AlBiTe2 (C2/c)

AlBiTe2 was built from AlBiS2 (C2/c) by replacing S by Te.

How was it computed?
We optimised the atoms and lattice with plane-wave r2SCAN in our DFT code, keeping the symmetry. For comparison we relaxed it with the hybrid HSE06 (our DFT code), PBEsol (our DFT code) and the machine-learned potential MACE-MPA-0.

Computing times, on virtual CPUs of a shared AMD EPYC server
Method | k-points | One run
r2SCAN (our DFT code) | 10×6×10 | 1.8 min on 2 CPUs
PBEsol (our DFT code) | 10×6×10 | 2.3 min on 1 CPU
SCAN+rVV10 (VASP) | 10×6×10 | not given
r2SCAN (our DFT code, second run) | 10×6×10 | 83 s on 2 CPUs
HSE06 (our DFT code) | 8×5×8 | 49 s on 12 CPUs
MACE-MPA-0 | n/a | under 1 s on 1 CPU
One run is the wall time to compute the 8-atom cell from scratch, at fixed geometry with those k-points, plus any analysis of its bands, orbitals and charges, which differs between methods.

A machine-learned potential finds that this structure, once disturbed, distorts and gains at least 58 meV per atom. HSE06 tends to make a metal's bands too wide and its moments too large, so a GGA is often nearer to measurement. The density of states is a broadened average over interpolated bands, and can be 20% or more from the value at the Fermi level itself.

Where are the atoms?
The crystal is monoclinic (C2/c). Its primitive cell in extended XYZ format, in Å:
8
Lattice="0 3.925 0 -0.896 0 6.8601 9.3406 -1.9625 -0.0482" pbc="T T T"
Al 4.67 0.981 -0.024
Al 4.222 -0.981 3.406
Te 2.83 0.933 2.037
Te 5.614 1.03 4.775
Te 6.062 -1.03 1.345
Te 2.382 2.992 5.467
Bi -0.224 0.491 1.715
Bi -0.672 3.434 5.145

What does the calculation predict?
Property | Method and value
Formation energy (eV/atom) | r2SCAN gives −0.238, HSE06 gives −0.255, PBEsol gives −0.186, MACE-MPA-0 gives −0.231
Volume per atom (Å³) | r2SCAN gives 31.42, HSE06 gives 31.04, PBEsol gives 30.23, MACE-MPA-0 gives 30.80
Density of states within 0.4 eV of E_F (states/eV per atom) | r2SCAN gives 0.33, HSE06 gives 0.25, PBEsol gives 0.31

It has no band gap in r2SCAN, and the states at the Fermi level are mainly Te p and Bi p. It has none in HSE06 either.

What is known of its stability?
At 0 K, local-orbital optB88-vdW in the program CP2K finds a vibration that is very soft or unstable.